Tetragonal RuFe3Al4 from first principles

The starting structure is a calculated one from the Alexandria database (agm005984424).

We optimised the atoms and lattice with plane-wave PBEsol in our DFT code, keeping the symmetry. For comparison we relaxed it with the hybrid HSE06 (our DFT code), the machine-learned potential PET-OMat-S and r2SCAN (VASP).

Computing times, on virtual CPUs of a shared AMD EPYC server
Method | k-points | One run
PBEsol (our DFT code) | 14×14×4 | 64 s on 1 CPU
r2SCAN (VASP) | 14×14×4 | not given
HSE06 (our DFT code) | 11×11×3 | 46 s on 8 CPUs
PET-OMat-S | n/a | under 1 s on 1 CPU
PBEsol+DMFT (w2dynamics) | 14×14×4 | not given
One run is the wall time to compute the 8-atom cell from scratch, at fixed geometry with those k-points, plus any analysis of its bands, orbitals and charges, which differs between methods. DMFT's k-points and times are for primitive cells, which can have fewer atoms, and one run covers its bands and all the iterations of its loop.

A machine-learned potential finds that this structure, once disturbed, distorts and gains at least 10 meV per atom. HSE06 tends to make a metal's bands too wide and its moments too large, so a GGA is often nearer to measurement. The density of states is a broadened average over interpolated bands, and can be 20% or more from the value at the Fermi level itself. Bulk RuFe3Al4 was computed with parallel spins. At its relaxed geometry under PBEsol, one antiparallel start ends within 15 meV per magnetic atom, so the true order is left open.

Property | PBEsol | HSE06 | PET-OMat-S | r2SCAN
Formation energy (eV/atom) | −0.412 | n/a | −0.395 | n/a
Spin moment per atom (μB) | 0.29 | 1.02 | n/a | 0.74
Volume per atom (Å³) | 11.98 | n/a | 12.38 | n/a
Bulk modulus (GPa) | 191 | n/a | 165 | n/a
Density of states at E_F (states/eV per atom) | 1.00 | 0.27 | n/a | 0.62
Shear modulus (GPa) | 108 | n/a | 75 | n/a

It has no band gap in PBEsol, and the states at the Fermi level are mainly Fe d. It has none in HSE06 either. Local-orbital PBEsol in the program CP2K has no result, as it didn't converge within the allowed steps. Dynamical mean-field theory (PBEsol+DMFT in w2dynamics; U = 6.6 eV and J = 0.82 eV on Fe d; U = 4.7 eV and J = 0.62 eV on Ru d) describes the paramagnet at 600 K. Such results depend on U and J. The paramagnet is a Fermi liquid. It has a mass enhancement of 1.7 and unscreened d moments of up to 0.7 μB.

At 0 K, PBEsol finds no imaginary vibration at the zone centre, though PET-OMat-S finds it unstable, with imaginary vibration in a supercell of 32 atoms (down to 133i cm⁻¹).

The crystal is tetragonal (P4/mmm). Its primitive cell in fractional coordinates:
a, b, c = 2.891, 2.891, 11.466 Å; α, β, γ = 90°, 90°, 90°
Al 0.5 0.5 0.1218
Al 0.5 0.5 0.8782
Al 0.5 0.5 0.367
Al 0.5 0.5 0.633
Fe 0 0 0
Fe 0 0 0.2423
Fe 0 0 0.7577
Ru 0 0 0.5